Al2TeSe (R3m)

Al2TeSe was modelled from In2TeSe (R3m; itself made from InSe by substitution) by replacing In by Al.

GPAW relaxed the cell in PBE+D3(BJ), with GPAW's PBE PAW data sets, plane waves to 550 eV, Gaussian smearing of 0.02 eV, D3(BJ) dispersion. That geometry also served for G0W0@PBE (VASP). A copy was also relaxed with the machine-learned potential PET-OMAD-S+D3(BJ).

Computing times, on virtual CPUs of a shared Intel Xeon (Granite Rapids) server
Method | k-points | One run
PBE+D3(BJ) (GPAW) | 8×8×8 | 3.5 min on 2 CPUs
r2SCAN+D3(BJ) (VASP) | 8×8×8 | not given
HSE06 (our DFT code) | 4×4×4 | not given
G0W0@PBE (VASP) | 4×4×4 | not given
PET-OMAD-S+D3(BJ) | n/a | under 1 s on 1 CPU
One run is the wall time to compute the 4-atom cell from scratch, at fixed geometry with those k-points, plus any analysis of its bands, orbitals and charges, which differs between methods.

The G0W0@PBE gap is rough, as its k-mesh is coarse. Spin-orbit coupling is left out of the properties listed below, though the crystal holds Te.

The crystal is trigonal (R3m). Its primitive cell in extended XYZ format, in Å:
4
Lattice="1.9514 1.1266 8.3204 -1.9514 1.1266 8.3204 0 -2.2532 8.3204" pbc="T T T"
Se 0 0 9.359
Al 0 0 22.351
Al 0 0 24.904
Te 0 0 4.348

Method | Band gap (eV) | Formation energy (eV/atom) | Volume per atom (Å³) | Bulk modulus (GPa)
PBE+D3(BJ) | 0.99 | −0.437 | 27.44 | n/a
G0W0@PBE | 1.73 | n/a | n/a | n/a
PET-OMAD-S+D3(BJ) | n/a | −0.374 | 25.99 | 36

In PBE+D3(BJ) the gap is indirect; the valence edge is mainly Se p and Te p. r2SCAN+D3(BJ) in the program VASP disagrees on the formation energy, giving −0.585 eV/atom.

At 0 K, PBE+D3(BJ) finds no imaginary vibration at the zone centre, though PET-OMAD-S+D3(BJ) finds a vibration that is very soft or unstable.